Relaxed structures: NbCr2

In NbCr2, one Cr atom in 16 was replaced by Zr or Re. All runs used one cell of 24 atoms, in which the atoms and the lattice relaxed.

NbCr2 (Fd-3m), relaxed in N12 (VASP):
{"group": "Fd-3m", "origin": 2, "cell": {"a": 6.873}, "sites": [["Cr", "16c", 0, 0, 0], ["Nb", "8b", 0.125, 0.125, 0.625]]}

Zr substituting for Cr in NbCr2 (Fd-3m), 1 in 16, relaxed in r2SCAN (our DFT code):
{"group": "R-3m", "cell": {"a": 9.837, "c": 12.21}, "sites": [["Cr", "9e", 0, 0.5, 0], ["Cr", "18g", 0, 0.2485, 0.5], ["Cr", "18h", 0.0869, 0.1738, 0.1755], ["Nb", "6c", 0, 0, 0.3785], ["Nb", "18h", 0.0064, 0.5032, 0.3754], ["Zr", "3a", 0, 0, 0]]}

Zr substituting for Cr in NbCr2 (Fd-3m), 1 in 16, relaxed in PBEsol (our DFT code):
{"group": "R-3m", "cell": {"a": 9.777, "c": 12.113}, "sites": [["Cr", "9e", 0, 0.5, 0], ["Cr", "18g", 0, 0.2487, 0.5], ["Cr", "18h", 0.0866, 0.1731, 0.1753], ["Nb", "6c", 0, 0, 0.3783], ["Nb", "18h", 0.0062, 0.5031, 0.3754], ["Zr", "3a", 0, 0, 0]]}

Zr substituting for Cr in NbCr2 (Fd-3m), 1 in 16, relaxed in N12 (VASP):
{"group": "R-3m", "cell": {"a": 9.8, "c": 12.085}, "sites": [["Cr", "9e", 0, 0.5, 0], ["Cr", "18g", 0, 0.2484, 0.5], ["Cr", "18h", 0.0878, 0.1756, 0.1756], ["Nb", "6c", 0, 0, 0.3771], ["Nb", "18h", 0.0046, 0.5023, 0.3754], ["Zr", "3a", 0, 0, 0]]}

Zr substituting for Cr in NbCr2 (Fd-3m), 1 in 16, relaxed in HSE06 (our DFT code):
{"group": "R-3m", "cell": {"a": 9.765, "c": 12.179}, "sites": [["Cr", "9e", 0, 0.5, 0], ["Cr", "18g", 0, 0.248, 0.5], ["Cr", "18h", 0.0882, 0.1764, 0.1762], ["Nb", "6c", 0, 0, 0.3787], ["Nb", "18h", 0.0072, 0.5036, 0.3752], ["Zr", "3a", 0, 0, 0]]}

Re substituting for Cr in NbCr2 (Fd-3m), 1 in 16, relaxed in r2SCAN (our DFT code):
{"group": "R-3m", "cell": {"a": 9.804, "c": 12.054}, "sites": [["Cr", "9e", 0, 0.5, 0], ["Cr", "18g", 0, 0.2497, 0.5], ["Cr", "18h", 0.085, 0.17, 0.1708], ["Nb", "6c", 0, 0, 0.3764], ["Nb", "18h", 0.0015, 0.5008, 0.3747], ["Re", "3a", 0, 0, 0]]}

Re substituting for Cr in NbCr2 (Fd-3m), 1 in 16, relaxed in PBEsol (our DFT code):
{"group": "R-3m", "cell": {"a": 9.742, "c": 11.984}, "sites": [["Cr", "9e", 0, 0.5, 0], ["Cr", "18g", 0, 0.2497, 0.5], ["Cr", "18h", 0.0849, 0.1698, 0.1709], ["Nb", "6c", 0, 0, 0.3764], ["Nb", "18h", 0.0015, 0.5008, 0.3747], ["Re", "3a", 0, 0, 0]]}

Re substituting for Cr in NbCr2 (Fd-3m), 1 in 16, relaxed in N12 (VASP):
{"group": "R-3m", "cell": {"a": 9.753, "c": 11.964}, "sites": [["Cr", "9e", 0, 0.5, 0], ["Cr", "18g", 0, 0.2496, 0.5], ["Cr", "18h", 0.0851, 0.1701, 0.1701], ["Nb", "6c", 0, 0, 0.3759], ["Nb", "18h", 0.0015, 0.5007, 0.3749], ["Re", "3a", 0, 0, 0]]}

Re substituting for Cr in NbCr2 (Fd-3m), 1 in 16, relaxed in HSE06 (our DFT code):
{"group": "R-3m", "cell": {"a": 9.736, "c": 11.996}, "sites": [["Cr", "9e", 0, 0.5, 0], ["Cr", "18g", 0, 0.2494, 0.5], ["Cr", "18h", 0.0859, 0.1718, 0.1718], ["Nb", "6c", 0, 0, 0.3766], ["Nb", "18h", 0.0014, 0.5007, 0.3746], ["Re", "3a", 0, 0, 0]]}
